Trigonal HfTiPtS6 from first principles

The starting structure is that of HfS2 (P-3m1), with 1/3 of the Hf replaced by Pt and 1/3 of the Hf replaced by Ti in one ordered arrangement.

How was it computed?
We optimised the atoms and lattice with plane-wave r2SCAN+rVV10 in our DFT code, keeping the symmetry. We then ran G0W0@PBEsol (VASP) on the result.

Computing times, on virtual CPUs of a shared AMD EPYC server
Method | k-points | One run
r2SCAN+rVV10 (our DFT code) | 11×11×2 | 75 s on 1 CPU
r2SCAN+rVV10+SOC (our DFT code) | 11×11×2 | 97 s on 2 CPUs
HSE06 (VASP) | 10×10×2 | not given
HSE12 (VASP) | 6×6×1 | not given
G0W0@PBEsol (VASP) | 6×6×1 | not given
evGW0@PBEsol (VASP) | 5×5×1 | not given
One run is the wall time to compute the 9-atom cell from scratch, at fixed geometry with those k-points, plus any analysis of its bands, orbitals and charges, which differs between methods. HSE06 (VASP) takes its exact exchange from every second k-point along each axis.

The G0W0@PBEsol k-mesh misses a band edge, which was reached by a step of 0.12 eV along the r2SCAN+rVV10 bands. Spin-orbit coupling is left out of the properties listed below, though the crystal holds Pt. The formation energy's elemental references include the S8 molecule.

Where are the atoms?
The crystal is trigonal (P3m1). Its primitive cell in POSCAR format:
HfTiPtS6
1.0
3.5333 0 0
-1.7666 3.0599 0
0 0 16.8712
S Ti Hf Pt
6 1 1 1
Direct
0.6667 0.3333 0.2562
0.3333 0.6667 0.0875
0.6667 0.3333 0.5756
0.3333 0.6667 0.4028
0.6667 0.3333 0.9268
0.3333 0.6667 0.7512
0 0 0.0071
0 0 0.6634
0 0 0.3294

What does the calculation predict?
Property | Method and value
Band gap (eV) | r2SCAN+rVV10 gives 0.45, G0W0@PBEsol gives 1.20
Formation energy (eV/atom) | r2SCAN+rVV10 gives −1.318
Volume per atom (Å³) | r2SCAN+rVV10 gives 20.27

In r2SCAN+rVV10 the gap is indirect; the valence edge is mainly S p; the conduction edge is mainly Ti d. The self-consistent evGW0@PBEsol in the program VASP gives a band gap of 1.33 eV. Local-orbital LDA in the program SIESTA disagrees on the band gap, giving 0.00 eV. LDA in the program VASP disagrees on the band gap, giving 0.00 eV.

What is known of its stability?
At 0 K, r2SCAN+rVV10 finds no imaginary vibration at the zone centre.